Ti3Ir2Pt (P4/mmm)

The starting structure is a calculated one from the Alexandria database (agm003435693).

Method
We optimised the atoms and lattice with plane-wave r2SCAN in our DFT code, keeping the symmetry. We then ran the hybrid HSE06 (our DFT code) on the result. For comparison we relaxed it with PBEsol (our DFT code) and the machine-learned potential SevenNet-l3i5.

Computing times, on virtual CPUs of a shared AMD EPYC server
Method | k-points | One run
r2SCAN (our DFT code) | 13×13×4 | 42 s on 1 CPU
r2SCAN (VASP) | 13×13×4 | not given
PBEsol (our DFT code) | 13×13×4 | 27 s on 1 CPU
r2SCAN+SOC (our DFT code) | 13×13×4 | 80 s on 1 CPU
HSE06 (our DFT code) | 12×12×4 | 34 s on 8 CPUs
SevenNet-l3i5 | n/a | under 1 s on 1 CPU
One run is the wall time to compute the 6-atom cell from scratch, at fixed geometry with those k-points, plus any analysis of its bands, orbitals and charges, which differs between methods.

HSE06 tends to make a metal's bands too wide and its moments too large, so a GGA is often nearer to measurement. The density of states is a broadened average over interpolated bands, and can be 20% or more from the value at the Fermi level itself.

Properties
Property | r2SCAN | HSE06 | PBEsol | SevenNet-l3i5
Formation energy (eV/atom) | −0.948 | n/a | −0.873 | −0.896
Volume per atom (Å³) | 15.05 | n/a | 14.77 | 15.41
Bulk modulus (GPa) | n/a | n/a | 235 | 220
Density of states at E_F (states/eV per atom) | 0.92 | 0.65 | 1.00 | n/a
Shear modulus (GPa) | n/a | n/a | 86 | 57
Debye temperature from elasticity (K) | n/a | n/a | 342 | 283
Highest phonon at Γ (cm⁻¹) | n/a | n/a | 298 | 265

It has no band gap in r2SCAN, and the states at the Fermi level are mainly Ti d. It has none in HSE06 either.

Stability
At 0 K, PBEsol finds no imaginary vibration at the zone centre, though SevenNet-l3i5 finds a vibration that is very soft or unstable.

Structure
{"space_group": "P4/mmm (No. 123)", "abc_angstrom": [2.889, 2.889, 10.822], "angles": [90, 90, 90], "sites": [["Ti", "1a", 0, 0, 0], ["Ti", "2g", 0, 0, 0.3236], ["Ir", "2h", 0.5, 0.5, 0.1614], ["Pt", "1d", 0.5, 0.5, 0.5]]}